Relaxed structures: NbReB4

One point defect at a time was put into NbReB4: B vacancy (site 1 of 6); Nb vacancy. The perfect cell has 48 atoms. Its lattice was held, and the atoms relaxed.

A neutral B vacancy (site 1 of 6) in NbReB4 (P-6m2), 48-atom cell, relaxed in LDA (VASP):
{"group": "P3m1", "cell": {"a": 5.999, "c": 14.08}, "sites": [["B", "1a", 0, 0, 0.494], ["B", "1a", 0, 0, 0.7228], ["B", "1b", "1/3", "2/3", 0], ["B", "1b", "1/3", "2/3", 0.4962], ["B", "1c", "2/3", "1/3", 0.2347], ["B", "1c", "2/3", "1/3", 0.7648], ["B", "1c", "2/3", "1/3", 0.9996], ["B", "3d", 0.0006, 0.5003, 0.7228], ["B", "3d", 0.1665, 0.3329, 0.0004], ["B", "3d", 0.1665, 0.3331, 0.7649], ["B", "3d", 0.1763, 0.3527, 0.2367], ["B", "3d", 0.3327, 0.1664, 0.4981], ["B", "3d", 0.3328, 0.1664, 0.0006], ["B", "3d", 0.5007, 0.0014, 0.5012], ["B", "3d", 0.502, 0.004, 0.2783], ["Nb", "1a", 0, 0, 0.1172], ["Nb", "1a", 0, 0, 0.8822], ["Nb", "3d", 0.0004, 0.5002, 0.8819], ["Nb", "3d", 0.5003, 0.0007, 0.1187], ["Re", "1c", "2/3", "1/3", 0.3888], ["Re", "1c", "2/3", "1/3", 0.6105], ["Re", "3d", 0.1659, 0.3317, 0.6098], ["Re", "3d", 0.17, 0.34, 0.3907]]}

A neutral Nb vacancy in NbReB4 (P-6m2), 48-atom cell, relaxed in LDA (VASP):
{"group": "P3m1", "cell": {"a": 5.999, "c": 14.08}, "sites": [["B", "1a", 0, 0, 0.2749], ["B", "1a", 0, 0, 0.5013], ["B", "1a", 0, 0, 0.7256], ["B", "1b", "1/3", "2/3", 0.0023], ["B", "1b", "1/3", "2/3", 0.4962], ["B", "1c", "2/3", "1/3", 0.001], ["B", "1c", "2/3", "1/3", 0.2353], ["B", "1c", "2/3", "1/3", 0.7667], ["B", "3d", 0.0006, 0.5003, 0.501], ["B", "3d", 0.0006, 0.5003, 0.2757], ["B", "3d", 0.1651, 0.3301, 0.9975], ["B", "3d", 0.1665, 0.3329, 0.2347], ["B", "3d", 0.1676, 0.3352, 0.7629], ["B", "3d", 0.3297, 0.1648, 0.9983], ["B", "3d", 0.3332, 0.1666, 0.4999], ["B", "3d", 0.5006, 0.0012, 0.7248], ["Nb", "1a", 0, 0, 0.1174], ["Nb", "3d", 0.001, 0.5005, 0.1173], ["Nb", "3d", 0.0021, 0.501, 0.8847], ["Re", "1c", "2/3", "1/3", 0.3887], ["Re", "1c", "2/3", "1/3", 0.6124], ["Re", "3d", 0.1661, 0.3321, 0.3892], ["Re", "3d", 0.1685, 0.3371, 0.6128]]}
